Relaxed structures: Ga2Al2GeO8

Biaxial strain was applied to Ga2Al2GeO8 in the (001) plane. Positive strain is tensile. Indices refer to the conventional cell of the ordered crystal (Cm). The atoms and the rest of the lattice relaxed, so that the only stress is the imposed one.

Ga2Al2GeO8 (Cm), relaxed in PBE (VASP):
{"group": "Cm", "cell": {"a": 12.158, "b": 2.995, "c": 9.389, "beta": 124.9}, "sites": [["Al", "2a", 0.2399, 0, 0.6348], ["Al", "2a", 0.4665, 0, 0.2879], ["Ga", "2a", 0.0395, 0.5, 0.7175], ["Ga", "2a", 0.26, 0.5, 0.3586], ["Ge", "2a", 0.4944, 0.5, 0.997], ["O", "2a", 0.0586, 0.5, 0.9282], ["O", "2a", 0.1143, 0, 0.6931], ["O", "2a", 0.1429, 0.5, 0.4646], ["O", "2a", 0.1606, 0, 0.2137], ["O", "2a", 0.3338, 0.5, 0.7777], ["O", "2a", 0.3519, 0, 0.5408], ["O", "2a", 0.3979, 0.5, 0.3067], ["O", "2a", 0.4397, 0, 0.0792]]}

Ga2Al2GeO8 (Cm), -0.8% biaxial strain in the (001) plane, relaxed in PBE (VASP):
{"group": "Cm", "cell": {"a": 12.059, "b": 2.971, "c": 9.409, "beta": 124.62}, "sites": [["Al", "2a", 0.2399, 0, 0.6341], ["Al", "2a", 0.4668, 0, 0.287], ["Ga", "2a", 0.0394, 0.5, 0.7187], ["Ga", "2a", 0.2602, 0.5, 0.3593], ["Ge", "2a", 0.4943, 0.5, 0.997], ["O", "2a", 0.0611, 0.5, 0.9303], ["O", "2a", 0.1145, 0, 0.693], ["O", "2a", 0.1427, 0.5, 0.4648], ["O", "2a", 0.1591, 0, 0.2148], ["O", "2a", 0.3351, 0.5, 0.7769], ["O", "2a", 0.3523, 0, 0.5407], ["O", "2a", 0.3972, 0.5, 0.3059], ["O", "2a", 0.4376, 0, 0.0774]]}

Ga2Al2GeO8 (Cm), +0.8% biaxial strain in the (001) plane, relaxed in PBE (VASP):
{"group": "Cm", "cell": {"a": 12.254, "b": 3.019, "c": 9.372, "beta": 125.15}, "sites": [["Al", "2a", 0.0336, 0.5, 0.7112], ["Al", "2a", 0.2602, 0.5, 0.3646], ["Ga", "2a", 0.2401, 0, 0.642], ["Ga", "2a", 0.4605, 0, 0.2835], ["Ge", "2a", 0.0055, 0, 0.0029], ["O", "2a", 0.0582, 0.5, 0.9192], ["O", "2a", 0.1015, 0, 0.6928], ["O", "2a", 0.1484, 0.5, 0.4591], ["O", "2a", 0.1671, 0, 0.2215], ["O", "2a", 0.3381, 0.5, 0.7872], ["O", "2a", 0.357, 0, 0.5355], ["O", "2a", 0.3862, 0.5, 0.3069], ["O", "2a", 0.4435, 0, 0.0736]]}

Ga2Al2GeO8 (Cm), +1.6% biaxial strain in the (001) plane, relaxed in PBE (VASP):
{"group": "Cm", "cell": {"a": 12.351, "b": 3.043, "c": 9.356, "beta": 125.41}, "sites": [["Al", "2a", 0.2397, 0, 0.6361], ["Al", "2a", 0.4664, 0, 0.2895], ["Ga", "2a", 0.0395, 0.5, 0.7157], ["Ga", "2a", 0.2598, 0.5, 0.3574], ["Ge", "2a", 0.4947, 0.5, 0.9972], ["O", "2a", 0.0545, 0.5, 0.9248], ["O", "2a", 0.1134, 0, 0.693], ["O", "2a", 0.1431, 0.5, 0.4646], ["O", "2a", 0.1629, 0, 0.212], ["O", "2a", 0.332, 0.5, 0.7792], ["O", "2a", 0.3513, 0, 0.5409], ["O", "2a", 0.399, 0.5, 0.3075], ["O", "2a", 0.4438, 0, 0.0823]]}

Ga2Al2GeO8 (Cm), +1.6% biaxial strain in the (001) plane, other dimensions held, relaxed in PBE (VASP):
{"group": "Cm", "cell": {"a": 12.351, "b": 3.043, "c": 9.44, "beta": 125.34}, "sites": [["Al", "2a", 0.2395, 0, 0.6358], ["Al", "2a", 0.4668, 0, 0.289], ["Ga", "2a", 0.0391, 0.5, 0.7162], ["Ga", "2a", 0.2601, 0.5, 0.3576], ["Ge", "2a", 0.4947, 0.5, 0.9971], ["O", "2a", 0.0545, 0.5, 0.9247], ["O", "2a", 0.1129, 0, 0.693], ["O", "2a", 0.1432, 0.5, 0.465], ["O", "2a", 0.1627, 0, 0.2125], ["O", "2a", 0.3323, 0.5, 0.7789], ["O", "2a", 0.3511, 0, 0.5406], ["O", "2a", 0.3992, 0.5, 0.3069], ["O", "2a", 0.444, 0, 0.0825]]}
